Relaxed structures: CdS

In CdS, one Cd atom in 18 was replaced by Li, In or Au. All runs used one cell of 36 atoms, in which the atoms and the lattice relaxed.

Li substituting for Cd in CdS (P63mc), 1 in 18, relaxed in PBEsol (Quantum ESPRESSO):
{"group": "R3m", "cell": {"a": 12.301, "c": 20.069}, "sites": [["Cd", "3a", 0, 0, 0.6101], ["Cd", "3a", 0, 0, 0.9449], ["Cd", "9b", 0.1086, 0.2172, 0.4439], ["Cd", "9b", 0.1106, 0.5553, 0.4445], ["Cd", "9b", 0.1111, 0.2221, 0.1142], ["Cd", "18c", 0.0023, 0.3306, 0.2771], ["Li", "3a", 0, 0, 0.2785], ["S", "3a", 0, 0, 0.0699], ["S", "3a", 0, 0, 0.3985], ["S", "3a", 0, 0, 0.7361], ["S", "9b", 0.1067, 0.2133, 0.2383], ["S", "9b", 0.1099, 0.555, 0.2365], ["S", "9b", 0.1109, 0.5554, 0.57], ["S", "18c", 0.0007, 0.3335, 0.0698]]}

In substituting for Cd in CdS (P63mc), 1 in 18, relaxed in PBEsol (Quantum ESPRESSO):
{"group": "R3m", "cell": {"a": 12.394, "c": 20.232}, "sites": [["Cd", "3a", 0, 0, 0.2786], ["Cd", "3a", 0, 0, 0.6104], ["Cd", "9b", 0.1095, 0.5547, 0.7789], ["Cd", "9b", 0.1111, 0.5555, 0.1112], ["Cd", "9b", 0.1111, 0.5556, 0.4432], ["Cd", "18c", 0.0018, 0.3341, 0.2784], ["In", "3a", 0, 0, 0.9448], ["S", "3a", 0, 0, 0.0705], ["S", "3a", 0, 0, 0.4036], ["S", "3a", 0, 0, 0.7358], ["S", "9b", 0.1107, 0.5554, 0.5694], ["S", "9b", 0.1108, 0.5554, 0.2364], ["S", "9b", 0.1109, 0.2217, 0.2369], ["S", "18c", 0.0003, 0.3334, 0.0699]]}

Au substituting for Cd in CdS (P63mc), 1 in 18, spin-polarized, relaxed in PBEsol (Quantum ESPRESSO):
{"group": "R3m", "cell": {"a": 12.325, "c": 20.121}, "sites": [["Au", "3a", 0, 0, 0.9461], ["Cd", "3a", 0, 0, 0.2776], ["Cd", "3a", 0, 0, 0.6111], ["Cd", "9b", 0.1102, 0.2204, 0.1113], ["Cd", "9b", 0.1108, 0.5554, 0.111], ["Cd", "9b", 0.1109, 0.2218, 0.7789], ["Cd", "18c", 0.0008, 0.3314, 0.9443], ["S", "3a", 0, 0, 0.0679], ["S", "3a", 0, 0, 0.403], ["S", "3a", 0, 0, 0.7362], ["S", "9b", 0.108, 0.2159, 0.904], ["S", "9b", 0.1104, 0.5552, 0.9035], ["S", "9b", 0.1107, 0.5553, 0.2364], ["S", "18c", 0.0006, 0.3337, 0.7365]]}
